Al2ScPd2 (C2/m)

This crystal was modelled from Mg2ScPd2 (C2/m) by replacing Mg by Al.

The DFT code relaxed the cell in PBEsol, with the DFT code's soft PAW datasets, plane waves to 420 eV, Gaussian smearing of 0.1 eV. A copy was also relaxed with the hybrid HSE06.

Computing times, on virtual CPUs of a shared AMD EPYC server
Method | k-points | One run
PBEsol | 9×9×7 | 38 s on 1 CPU
r2SCAN | 9×9×7 | 95 s on 1 CPU
HSE06 | 7×7×6 | 77 s on 2 CPUs
PBEsol+DMFT (w2dynamics) | 8×8×8 | not given
One run is the wall time to compute the 5-atom cell from scratch, at fixed geometry with those k-points, plus any analysis of its bands, orbitals and charges, which differs between methods. DMFT's k-points and times are for primitive cells, which can have fewer atoms, and one run covers its bands and all the iterations of its loop.

The cell's proportions changed by 32% as it relaxed. The plasma energy is the unscreened one, from the bands' slopes on the Fermi surface, which was sampled on a fine grid of its own, and not on the k-mesh. It is not the plasmon's energy, which is shifted by transitions between bands. Among metals that have been measured, Drude fits to optical data mostly come within 10% of such values for simple and noble metals. They are up to about 40% lower for transition metals and their compounds, and lower still for strongly correlated ones. The mean over directions is a root mean square. The resistivity is only the part that phonons cause in a perfect, ordered crystal, by the Boltzmann equation with harmonic phonons and no thermal expansion. In tests, half of 74 compounds measured 1.1 to 2 times r2SCAN's value, or 1.2 to 2.1 times PBEsol's, in part from their defects. A quarter measured more, carbides often several times as much, and a few about a third less than was computed. The mean over directions is the inverse of the mean conductivity, and is near a polycrystal's value. HSE06 tends to make a metal's bands too wide and its moments too large, so a GGA is often nearer to measurement.

{"space_group": "C2/m (No. 12)", "abc_angstrom": [7.946, 4.551, 4.749], "angles": [90, 106.43, 90], "sites": [["Al", "4i", 0.2707, 0, 0.6653], ["Sc", "2a", 0, 0, 0], ["Pd", "4i", 0.3779, 0, 0.2149]]}

Method | Formation energy (eV/atom) | Volume per atom (Å³) | Resistivity from phonons at 300 K (mean over directions), in μΩ cm | Drude plasma energy (mean over directions), in eV
PBEsol | −0.804 | 16.47 | 37.9 | 4.01
HSE06 | −0.950 | 16.82 | n/a | n/a

It has no band gap in PBEsol. It has none in HSE06 either. Dynamical mean-field theory (PBEsol+DMFT in w2dynamics; U = 5.1 eV and J = 0.7 eV on Pd d) describes the paramagnet at 600 K. Such results depend on U and J. The paramagnet is a Fermi liquid. It has a mass enhancement of 1.0 and no large unscreened d moment.

At 0 K, PBEsol finds no imaginary vibration in a supercell of 135 atoms, though the machine-learned potential PET-MAD-S 1.6 finds it unstable, with imaginary vibration in a supercell of 40 atoms (down to 54i cm⁻¹).